Ru5Ni3 (P-6m2)

The starting structure is that of Ru (P6_3/mmc), with 3/8 of the Ru replaced by Ni in one ordered arrangement.

Structure relaxed by r2SCAN in our DFT code. Also run on that structure: the hybrid HSE06 (our DFT code). Relaxed separately: PBEsol (our DFT code) and the machine-learned potential SevenNet-0.

Computing times, on virtual CPUs of a shared AMD EPYC server
Method | k-points | One run
r2SCAN (our DFT code) | 17×17×3 | 1.8 min on 1 CPU
r2SCAN (VASP) | 17×17×3 | not given
PBEsol (our DFT code) | 17×17×3 | 69 s on 1 CPU
r2SCAN+rVV10 (our DFT code) | 17×17×3 | 86 s on 1 CPU
HSE06 (our DFT code) | 16×16×3 | 78 s on 12 CPUs
SevenNet-0 | n/a | under 1 s on 1 CPU
One run is the wall time to compute the 8-atom cell from scratch, at fixed geometry with those k-points, plus any analysis of its bands, orbitals and charges, which differs between methods.

The properties listed below are for a state with no moment on Ni. HSE06 tends to make a metal's bands too wide and its moments too large, so a GGA is often nearer to measurement. The density of states is a broadened average over interpolated bands, and can be 20% or more from the value at the Fermi level itself.

The crystal is hexagonal (P-6m2). Its primitive cell in fractional coordinates:
a, b, c = 2.659, 2.659, 16.39 Å; α, β, γ = 90°, 90°, 120°
Ni 0 0 0.6223
Ni 0.3333 0.6667 0
Ni 0 0 0.3777
Ru 0.3333 0.6667 0.7485
Ru 0 0 0.875
Ru 0 0 0.125
Ru 0.3333 0.6667 0.2515
Ru 0.3333 0.6667 0.5

Formation energy (eV/atom): r2SCAN gives 0.135, PBEsol gives 0.109, SevenNet-0 gives 0.131
Volume per atom (Å³): r2SCAN gives 12.55, PBEsol gives 12.41, SevenNet-0 gives 12.86
Bulk modulus (GPa): PBEsol gives 293, SevenNet-0 gives 260
Density of states at E_F (states/eV per atom): r2SCAN gives 1.10, HSE06 gives 0.73, PBEsol gives 1.17
Shear modulus (GPa): PBEsol gives 125, SevenNet-0 gives 36
Debye temperature from elasticity (K): PBEsol gives 477, SevenNet-0 gives 260
Highest phonon at Γ (cm⁻¹): PBEsol gives 280, SevenNet-0 gives 284

It has no band gap in r2SCAN, and the states at the Fermi level are mainly Ru d and Ni d. It has none in HSE06 either.

At 0 K, PBEsol finds no imaginary vibration at the zone centre. In r2SCAN it is unstable against its elements.